Relaxed structures: Sr3Ta4O12

In Sr3Ta4O12, one Sr atom in 6 was replaced by Ca or Zr. All runs used one cell of 38 atoms, in which the atoms and the lattice relaxed.

Sr3Ta4O12 (Im-3), relaxed in HSE06:
{"group": "Im-3", "cell": {"a": 7.976}, "sites": [["O", "24g", 0, 0.261, 0.2505], ["Sr", "6b", 0, 0, 0.5], ["Ta", "8c", 0.25, 0.25, 0.25]]}

Ca substituting for Sr in Sr3Ta4O12 (Im-3), 1 in 6, relaxed in r2SCAN:
{"group": "Pmmm", "cell": {"a": 7.947, "b": 7.967, "c": 7.986}, "sites": [["Ca", "1c", 0, 0, 0.5], ["O", "4u", 0, 0.2741, 0.2416], ["O", "4v", 0.5, 0.2251, 0.2577], ["O", "4w", 0.2332, 0, 0.2681], ["O", "4x", 0.262, 0.5, 0.236], ["O", "4y", 0.2681, 0.2452, 0], ["O", "4z", 0.2284, 0.2523, 0.5], ["Sr", "1b", 0.5, 0, 0], ["Sr", "1d", 0.5, 0, 0.5], ["Sr", "1e", 0, 0.5, 0], ["Sr", "1f", 0.5, 0.5, 0], ["Sr", "1g", 0, 0.5, 0.5], ["Ta", "8A", 0.2489, 0.2495, 0.2504]]}

Ca substituting for Sr in Sr3Ta4O12 (Im-3), 1 in 6, relaxed in PBEsol:
{"group": "Pmmm", "cell": {"a": 7.925, "b": 7.941, "c": 7.964}, "sites": [["Ca", "1c", 0, 0, 0.5], ["O", "4u", 0, 0.2765, 0.2407], ["O", "4v", 0.5, 0.2227, 0.2586], ["O", "4w", 0.2303, 0, 0.2719], ["O", "4x", 0.2647, 0.5, 0.2326], ["O", "4y", 0.2686, 0.2415, 0], ["O", "4z", 0.2285, 0.2565, 0.5], ["Sr", "1b", 0.5, 0, 0], ["Sr", "1d", 0.5, 0, 0.5], ["Sr", "1e", 0, 0.5, 0], ["Sr", "1f", 0.5, 0.5, 0], ["Sr", "1g", 0, 0.5, 0.5], ["Ta", "8A", 0.249, 0.2495, 0.2504]]}

Ca substituting for Sr in Sr3Ta4O12 (Im-3), 1 in 6, relaxed in HSE06:
{"group": "Pmmm", "cell": {"a": 7.941, "b": 7.958, "c": 7.974}, "sites": [["Ca", "1c", 0, 0, 0.5], ["O", "4u", 0, 0.2716, 0.2427], ["O", "4v", 0.5, 0.2275, 0.2568], ["O", "4w", 0.2361, 0, 0.2665], ["O", "4x", 0.2597, 0.5, 0.237], ["O", "4y", 0.2672, 0.2465, 0], ["O", "4z", 0.2294, 0.2509, 0.5], ["Sr", "1b", 0.5, 0, 0], ["Sr", "1d", 0.5, 0, 0.5], ["Sr", "1e", 0, 0.5, 0], ["Sr", "1f", 0.5, 0.5, 0], ["Sr", "1g", 0, 0.5, 0.5], ["Ta", "8A", 0.249, 0.2495, 0.2504]]}

Zr substituting for Sr in Sr3Ta4O12 (Im-3), 1 in 6, relaxed in r2SCAN:
{"group": "Pmmm", "cell": {"a": 7.817, "b": 7.945, "c": 8.04}, "sites": [["O", "4u", 0, 0.2967, 0.2315], ["O", "4v", 0.5, 0.2076, 0.264], ["O", "4w", 0.2054, 0, 0.2664], ["O", "4x", 0.2792, 0.5, 0.2467], ["O", "4y", 0.272, 0.2493, 0], ["O", "4z", 0.2113, 0.2388, 0.5], ["Sr", "1b", 0.5, 0, 0], ["Sr", "1d", 0.5, 0, 0.5], ["Sr", "1e", 0, 0.5, 0], ["Sr", "1f", 0.5, 0.5, 0], ["Sr", "1g", 0, 0.5, 0.5], ["Ta", "8A", 0.2462, 0.2494, 0.2501], ["Zr", "1c", 0, 0, 0.5]]}

Zr substituting for Sr in Sr3Ta4O12 (Im-3), 1 in 6, relaxed in PBEsol:
{"group": "Pmmm", "cell": {"a": 7.789, "b": 7.912, "c": 8.022}, "sites": [["O", "4u", 0, 0.2982, 0.2312], ["O", "4v", 0.5, 0.2052, 0.2644], ["O", "4w", 0.2006, 0, 0.2704], ["O", "4x", 0.2816, 0.5, 0.2458], ["O", "4y", 0.2721, 0.2472, 0], ["O", "4z", 0.2097, 0.2397, 0.5], ["Sr", "1b", 0.5, 0, 0], ["Sr", "1d", 0.5, 0, 0.5], ["Sr", "1e", 0, 0.5, 0], ["Sr", "1f", 0.5, 0.5, 0], ["Sr", "1g", 0, 0.5, 0.5], ["Ta", "8A", 0.2464, 0.2496, 0.25], ["Zr", "1c", 0, 0, 0.5]]}

Zr substituting for Sr in Sr3Ta4O12 (Im-3), 1 in 6, relaxed in HSE06:
{"group": "Pmmm", "cell": {"a": 7.811, "b": 7.932, "c": 8.02}, "sites": [["O", "4u", 0, 0.2968, 0.2315], ["O", "4v", 0.5, 0.2087, 0.2641], ["O", "4w", 0.2068, 0, 0.2666], ["O", "4x", 0.2785, 0.5, 0.2454], ["O", "4y", 0.2714, 0.2485, 0], ["O", "4z", 0.2122, 0.2402, 0.5], ["Sr", "1b", 0.5, 0, 0], ["Sr", "1d", 0.5, 0, 0.5], ["Sr", "1e", 0, 0.5, 0], ["Sr", "1f", 0.5, 0.5, 0], ["Sr", "1g", 0, 0.5, 0.5], ["Ta", "8A", 0.2459, 0.2494, 0.2503], ["Zr", "1c", 0, 0, 0.5]]}
